Crystal record: ScIn2CrO6 (R3)

The starting structure is a calculated one from the Alexandria database (agm004951986).

How was it computed?
Structure relaxed by HSE06 in our DFT code. Also run on that structure: PBEsol+U+SOC (VASP; U = 3.7 eV on Cr d). Relaxed separately: r2SCAN (our DFT code).

Computing times, on virtual CPUs of a shared AMD EPYC server
Method | k-points | One run
HSE06 (our DFT code) | 4×4×4 | 1.8 min on 2 CPUs
r2SCAN (our DFT code) | 6×6×6 | 1.9 min on 1 CPU
PBEsol+U+SOC (VASP) | 6×6×6 | not given
mBJ (VASP) | 6×6×6 | not given
B3PW91 (VASP) | 3×3×3 | not given
PBEsol+DMFT (w2dynamics) | 8×8×8 | not given
One run is the wall time to compute the 10-atom cell from scratch, at fixed geometry with those k-points, plus any analysis of its bands, orbitals and charges, which differs between methods. Semilocal runs correct the energies, forces and stresses of HSE06 (our DFT code) and B3PW91 (VASP) for a coarse k-mesh, and a single run's time leaves them out. DMFT's k-points and times are for primitive cells, which can have fewer atoms, and one run covers its bands and all the iterations of its loop.

Bulk ScIn2CrO6 was computed with parallel spins. At its relaxed geometry under PBEsol, the lower of two antiparallel starts ends within 15 meV per magnetic atom, so the true order is left open.

Where are the atoms?
The crystal is trigonal (R3). Its primitive cell in POSCAR format:
ScIn2CrO6
1.0
2.6582 1.5347 4.7216
-2.6582 1.5347 4.7216
0 -3.0694 4.7216
O Sc Cr In
6 1 1 2
Direct
0.8635 0.6084 0.219
0.6084 0.219 0.8635
0.219 0.8635 0.6084
0.7025 0.1202 0.3796
0.1202 0.3796 0.7025
0.3796 0.7025 0.1202
0.9997 0.9997 0.9997
0.4922 0.4922 0.4922
0.7874 0.7874 0.7874
0.2815 0.2815 0.2815

What does the calculation predict?
Property | HSE06 | r2SCAN | PBEsol+U+SOC
Band gap (eV) | 3.53 | 1.91 | 2.20
Formation energy (eV/atom) | −2.292 | −2.446 | n/a
Spin moment per atom (μB) | 0.30 | 0.30 | 0.30
Volume per atom (Å³) | 11.56 | 11.62 | n/a
Bulk modulus (GPa) | 192 | 189 | n/a
Harmonic-mean electron mass (m_e) | n/a | 0.393 | n/a

AK13 in the program VASP disagrees on the harmonic-mean electron mass, giving 1.334 m_e. Local-orbital AM05 in the program SIESTA disagrees on the band gap, giving 0.48 eV. Dynamical mean-field theory (PBEsol+DMFT in w2dynamics; U = 5.7 eV and J = 0.7 eV on Cr d; a static U of 8 eV on O p) describes the paramagnet at 600 K. Such results depend on U and J, and a gap is typically 0.6 eV off. The paramagnet is an insulator, whose gap is set by a wide band with few states. It has a gap of about 2.5 eV and unscreened d moments of up to 2.9 μB.

What is known of its stability?
At 0 K, PBEsol in our DFT code finds no imaginary vibration at the zone centre.